Relaxed structures: SrAg2

Films of SrAg2 with (110) faces were cut to different thicknesses. Each has the bulk's composition, and bare surfaces. The in-plane lattice was held at the bulk's, and all atoms relaxed.

SrAg2 (Imma), relaxed in PBE (VASP):
{"group": "Imma", "cell": {"a": 4.864, "b": 7.778, "c": 8.358}, "sites": [["Ag", "8h", 0, 0.0529, 0.6633], ["Sr", "4e", 0, 0.25, 0.0428]]}

The (110) surface of SrAg2 (Imma), 4.1 Å film, relaxed in PBE (VASP):
6
Lattice="6.205 0.0002 0 -0.5764 6.1782 0 0 0 16.6874" pbc="T T F"
Ag 4.138 3.736 6.848
Sr 0.843 5.364 7.181
Ag -0.151 2.011 8.083
Ag 3.873 5.904 8.604
Sr 2.879 2.551 9.506
Ag 5.789 4.179 9.839

The (110) surface of SrAg2 (Imma), 6.2 Å film, relaxed in PBE (VASP):
9
Lattice="6.205 0.0002 0 -0.5764 6.1782 0 0 0 18.7494" pbc="T T F"
Ag 4.044 3.773 6.647
Sr 0.712 5.379 7.437
Ag 5.964 2.138 8.11
Ag 3.851 5.944 8.427
Sr 2.926 2.678 9.375
Ag -0.114 3.902 10.322
Ag 2.105 5.653 10.64
Sr 5.82 0.725 11.312
Ag 3.912 3.894 12.103

The (110) surface of SrAg2 (Imma), 8.2 Å film, relaxed in PBE (VASP):
12
Lattice="6.205 0.0002 0 -0.5764 6.1782 0 0 0 20.8114" pbc="T T F"
Ag 3.951 3.746 6.687
Sr 0.742 5.357 7.364
Ag 5.919 2.123 8.071
Ag 3.871 5.896 8.466
Sr 2.859 2.677 9.503
Ag -0.196 3.97 10.243
Ag 2.012 5.682 10.568
Sr 5.738 0.797 11.308
Ag 4.15 3.757 12.345
Ag 2.679 1.351 12.74
Sr 1.074 4.295 13.447
Ag 4.07 5.906 14.124

The (110) surface of SrAg2 (Imma), 10.3 Å film, relaxed in PBE (VASP):
15
Lattice="6.205 0.0002 0 -0.5764 6.1782 0 0 0 22.8734" pbc="T T F"
Ag 4.002 3.775 6.68
Sr 0.801 5.368 7.363
Ag 5.944 2.108 8.086
Ag 3.939 5.877 8.523
Sr 2.861 2.639 9.452
Ag -0.234 4.028 10.189
Ag 2.051 5.671 10.582
Sr 5.723 0.853 11.437
Ag 4.081 3.822 12.291
Ag 2.657 1.394 12.685
Sr 0.986 4.346 13.421
Ag 4.11 5.721 14.351
Ag 0.748 1.189 14.788
Sr 3.896 2.549 15.511
Ag 2.011 5.588 16.193
